Ir2Co2NiAl5 (P2/m)

The starting structure is that of CoAl (Pm-3m), with 2/5 of the Co replaced by Ir and 1/5 of the Co replaced by Ni in one ordered arrangement.

The geometry is from r2SCAN (our DFT code, 500 eV cutoff) under symmetry constraints. Single-point runs followed with the hybrid HSE06 (our DFT code). Values from PBEsol (our DFT code) and the machine-learned potential PET-OMat-S follow a separate relaxation.

Computing times, on virtual CPUs of a shared Intel Xeon server
Method | k-points | One run
r2SCAN (our DFT code) | 5×11×5 | 1.7 min on 2 CPUs
r2SCAN (VASP) | 5×11×5 | not given
PBEsol (our DFT code) | 5×11×5 | 60 s on 2 CPUs
r2SCAN (our DFT code, second run) | 5×11×5 | 1.7 min on 1 CPU
HSE06 (our DFT code) | 5×10×5 | 6.4 min on 8 CPUs
HISS (our DFT code) | 5×10×5 | 9.1 min on 8 CPUs
PET-OMat-S | n/a | under 1 s on 1 CPU
PBEsol+DMFT (w2dynamics) | 12×6×6 | not given
One run is the wall time to compute the 10-atom cell from scratch, at fixed geometry with those k-points, plus any analysis of its bands, orbitals and charges, which differs between methods. DMFT's k-points and times are for primitive cells, which can have fewer atoms, and one run covers its bands and all the iterations of its loop.

The properties listed below are for a state with no moment on Co or Ni. HSE06 tends to make a metal's bands too wide and its moments too large, so a GGA is often nearer to measurement. The density of states is a broadened average over interpolated bands, and can be 20% or more from the value at the Fermi level itself.

Formation energy (eV/atom): r2SCAN gives −0.753, PBEsol gives −0.742, PET-OMat-S gives −0.743
Volume per atom (Å³): r2SCAN gives 12.30, PBEsol gives 12.26, PET-OMat-S gives 12.61
Bulk modulus (GPa): PBEsol gives 209, PET-OMat-S gives 188
Density of states at E_F (states/eV per atom): r2SCAN gives 0.39, HSE06 gives 0.23, PBEsol gives 0.41
Shear modulus (GPa): PBEsol gives 104, PET-OMat-S gives 89
Debye temperature from elasticity (K): PBEsol gives 478, PET-OMat-S gives 445
Highest phonon at Γ (cm⁻¹): PBEsol gives 415, PET-OMat-S gives 403

It has no band gap in r2SCAN. It has none in HSE06 or HISS either. Dynamical mean-field theory (PBEsol+DMFT in w2dynamics; U = 7.3 eV and J = 0.88 eV on Co d; U = 8.5 eV and J = 0.93 eV on Ni d) describes the paramagnet at 600 K. Such results depend on U and J. The paramagnet is a Fermi liquid. It has a mass enhancement of 1.3 and no large unscreened d moment.

At 0 K, PBEsol finds no imaginary vibration at the zone centre.

data_Ir2Co2NiAl5
_symmetry_space_group_name_H-M 'P2/m'
_symmetry_Int_Tables_number 10
_cell_length_a 6.44
_cell_length_b 2.896
_cell_length_c 6.597
_cell_angle_alpha 90
_cell_angle_beta 91.67
_cell_angle_gamma 90
loop_
_atom_site_label
_atom_site_fract_x
_atom_site_fract_y
_atom_site_fract_z
Al1 0 0 0
Al2 0.2103 0 0.6126
Al3 0.4119 0 0.1939
Co1 0.7012 0.5 0.0916
Ni1 0.5 0.5 0.5
Ir1 0.1057 0.5 0.3026